Relaxed structures: HgZn2S2Se

In HgZn2S2Se, one Hg atom in 4 was replaced by Mg, Ag or Au. All runs used one cell of 24 atoms, in which the atoms and the lattice relaxed.

HgZn2S2Se (P3m1), relaxed in r2SCAN+D3(BJ)-ATM:
{"group": "P3m1", "cell": {"a": 3.972, "c": 9.838}, "sites": [["Hg", "1a", 0, 0, 0.0073], ["S", "1a", 0, 0, 0.2637], ["S", "1b", "1/3", "2/3", 0.8996], ["Se", "1c", "2/3", "1/3", 0.581], ["Zn", "1b", "1/3", "2/3", 0.6655], ["Zn", "1c", "2/3", "1/3", 0.3329]]}

Mg substituting for Hg in HgZn2S2Se (P3m1), 1 in 4, relaxed in r2SCAN:
{"group": "P3m1", "cell": {"a": 7.948, "c": 9.825}, "sites": [["Hg", "3d", 0.0015, 0.5007, 0.006], ["Mg", "1a", 0, 0, 0.0013], ["S", "1a", 0, 0, 0.2526], ["S", "1c", "2/3", "1/3", 0.8984], ["S", "3d", 0.0005, 0.5003, 0.2643], ["S", "3d", 0.161, 0.3219, 0.9043], ["Se", "1b", "1/3", "2/3", 0.5852], ["Se", "3d", 0.332, 0.166, 0.5803], ["Zn", "1b", "1/3", "2/3", 0.3352], ["Zn", "1c", "2/3", "1/3", 0.6631], ["Zn", "3d", 0.1662, 0.3324, 0.6686], ["Zn", "3d", 0.3301, 0.1651, 0.3312]]}

Mg substituting for Hg in HgZn2S2Se (P3m1), 1 in 4, relaxed in PBEsol:
{"group": "P3m1", "cell": {"a": 7.899, "c": 9.759}, "sites": [["Hg", "3d", 0.0015, 0.5008, 0.0057], ["Mg", "1a", 0, 0, 0.0024], ["S", "1a", 0, 0, 0.2546], ["S", "1c", "2/3", "1/3", 0.8997], ["S", "3d", 0.0004, 0.5002, 0.2637], ["S", "3d", 0.1617, 0.3234, 0.9044], ["Se", "1b", "1/3", "2/3", 0.5843], ["Se", "3d", 0.3323, 0.1662, 0.5805], ["Zn", "1b", "1/3", "2/3", 0.334], ["Zn", "1c", "2/3", "1/3", 0.6641], ["Zn", "3d", 0.1663, 0.3326, 0.6685], ["Zn", "3d", 0.3307, 0.1654, 0.3309]]}

Mg substituting for Hg in HgZn2S2Se (P3m1), 1 in 4, relaxed in r2SCAN+D3(BJ)-ATM:
{"group": "P3m1", "cell": {"a": 7.914, "c": 9.791}, "sites": [["Hg", "3d", 0.0015, 0.5007, 0.0064], ["Mg", "1a", 0, 0, 0.0015], ["S", "1a", 0, 0, 0.2525], ["S", "1c", "2/3", "1/3", 0.8981], ["S", "3d", 0.0005, 0.5003, 0.2645], ["S", "3d", 0.1609, 0.3219, 0.9042], ["Se", "1b", "1/3", "2/3", 0.5851], ["Se", "3d", 0.3319, 0.166, 0.5801], ["Zn", "1b", "1/3", "2/3", 0.3352], ["Zn", "1c", "2/3", "1/3", 0.6629], ["Zn", "3d", 0.1662, 0.3324, 0.6686], ["Zn", "3d", 0.33, 0.165, 0.3311]]}

Ag substituting for Hg in HgZn2S2Se (P3m1), 1 in 4, spin-polarized, relaxed in r2SCAN:
{"group": "P3m1", "cell": {"a": 7.919, "c": 9.89}, "sites": [["Ag", "1a", 0, 0, 0.0073], ["Hg", "3d", 0.0048, 0.5024, 0.0063], ["S", "1a", 0, 0, 0.2613], ["S", "1c", "2/3", "1/3", 0.9013], ["S", "3d", 0.1631, 0.3263, 0.9007], ["S", "3d", 0.5001, 0.0003, 0.2626], ["Se", "1b", "1/3", "2/3", 0.5806], ["Se", "3d", 0.3338, 0.1669, 0.5809], ["Zn", "1b", "1/3", "2/3", 0.3318], ["Zn", "1c", "2/3", "1/3", 0.6675], ["Zn", "3d", 0.1666, 0.3333, 0.668], ["Zn", "3d", 0.3281, 0.164, 0.3317]]}

Ag substituting for Hg in HgZn2S2Se (P3m1), 1 in 4, spin-polarized, relaxed in PBEsol:
{"group": "P3m1", "cell": {"a": 7.871, "c": 9.799}, "sites": [["Ag", "1a", 0, 0, 0.0077], ["Hg", "3d", 0.0053, 0.5026, 0.0051], ["S", "1a", 0, 0, 0.2597], ["S", "1c", "2/3", "1/3", 0.9024], ["S", "3d", 0.1622, 0.3243, 0.9024], ["S", "3d", 0.5001, 0.0002, 0.2622], ["Se", "1b", "1/3", "2/3", 0.5813], ["Se", "3d", 0.3336, 0.1668, 0.5809], ["Zn", "1b", "1/3", "2/3", 0.3312], ["Zn", "1c", "2/3", "1/3", 0.6679], ["Zn", "3d", 0.1666, 0.3331, 0.6689], ["Zn", "3d", 0.3284, 0.1642, 0.3305]]}

Ag substituting for Hg in HgZn2S2Se (P3m1), 1 in 4, spin-polarized, relaxed in r2SCAN+D3(BJ)-ATM:
{"group": "P3m1", "cell": {"a": 7.885, "c": 9.857}, "sites": [["Ag", "1a", 0, 0, 0.0082], ["Hg", "3d", 0.0049, 0.5025, 0.0065], ["S", "1a", 0, 0, 0.2614], ["S", "1c", "2/3", "1/3", 0.9012], ["S", "3d", 0.163, 0.3259, 0.9005], ["S", "3d", 0.5001, 0.0003, 0.2627], ["Se", "1b", "1/3", "2/3", 0.5805], ["Se", "3d", 0.3338, 0.1669, 0.5807], ["Zn", "1b", "1/3", "2/3", 0.3318], ["Zn", "1c", "2/3", "1/3", 0.6675], ["Zn", "3d", 0.1666, 0.3332, 0.6679], ["Zn", "3d", 0.3282, 0.1641, 0.3315]]}

Au substituting for Hg in HgZn2S2Se (P3m1), 1 in 4, spin-polarized, relaxed in r2SCAN:
{"group": "P3m1", "cell": {"a": 7.924, "c": 9.864}, "sites": [["Au", "1a", 0, 0, 0.0117], ["Hg", "3d", 0.0044, 0.5022, 0.0051], ["S", "1a", 0, 0, 0.2602], ["S", "1c", "2/3", "1/3", 0.9004], ["S", "3d", 0.0004, 0.5002, 0.2624], ["S", "3d", 0.1609, 0.3219, 0.902], ["Se", "1b", "1/3", "2/3", 0.5832], ["Se", "3d", 0.3335, 0.1668, 0.5802], ["Zn", "1b", "1/3", "2/3", 0.3335], ["Zn", "1c", "2/3", "1/3", 0.6663], ["Zn", "3d", 0.1659, 0.3318, 0.6677], ["Zn", "3d", 0.3302, 0.1651, 0.3308]]}

Au substituting for Hg in HgZn2S2Se (P3m1), 1 in 4, spin-polarized, relaxed in PBEsol:
{"group": "P3m1", "cell": {"a": 7.879, "c": 9.774}, "sites": [["Au", "1a", 0, 0, 0.0104], ["Hg", "3d", 0.005, 0.5025, 0.0041], ["S", "1a", 0, 0, 0.259], ["S", "1c", "2/3", "1/3", 0.9019], ["S", "3d", 0.0004, 0.5002, 0.262], ["S", "3d", 0.1607, 0.3213, 0.9036], ["Se", "1b", "1/3", "2/3", 0.5834], ["Se", "3d", 0.3334, 0.1667, 0.5805], ["Zn", "1b", "1/3", "2/3", 0.3326], ["Zn", "1c", "2/3", "1/3", 0.6668], ["Zn", "3d", 0.166, 0.332, 0.6686], ["Zn", "3d", 0.3301, 0.1651, 0.3298]]}

Au substituting for Hg in HgZn2S2Se (P3m1), 1 in 4, spin-polarized, relaxed in r2SCAN+D3(BJ)-ATM:
{"group": "P3m1", "cell": {"a": 7.89, "c": 9.832}, "sites": [["Au", "1a", 0, 0, 0.0129], ["Hg", "3d", 0.0047, 0.5023, 0.0053], ["S", "1a", 0, 0, 0.2608], ["S", "1c", "2/3", "1/3", 0.9004], ["S", "3d", 0.0005, 0.5002, 0.2624], ["S", "3d", 0.1608, 0.3216, 0.9018], ["Se", "1b", "1/3", "2/3", 0.583], ["Se", "3d", 0.3336, 0.1668, 0.5799], ["Zn", "1b", "1/3", "2/3", 0.3335], ["Zn", "1c", "2/3", "1/3", 0.6664], ["Zn", "3d", 0.1659, 0.3317, 0.6676], ["Zn", "3d", 0.3305, 0.1652, 0.3307]]}
